Relaxed structures: InGaS2

Sheets with different numbers of (0001) layers were taken from layered InGaS2, stacked as in the bulk. Indices refer to the conventional cell of the ordered crystal (R3m). Each sheet stands free in vacuum, and its atoms and in-plane lattice relaxed.

A sheet of InGaS2 (R3m), 3 layers, relaxed in PBE+D3(BJ):
12
Lattice="3.727 0 0 -1.8635 3.2276 0 0 0 33.6886" pbc="T T F"
S 1.863 1.076 6.506
In 0 0 7.782
Ga 0 0 10.409
S 1.863 1.076 11.439
S 0 2.152 14.386
In 1.863 1.076 15.656
Ga 1.863 1.076 18.281
S 0 2.152 19.309
S 0 0 22.256
In 0 2.152 23.527
Ga 0 2.152 26.154
S 0 0 27.19
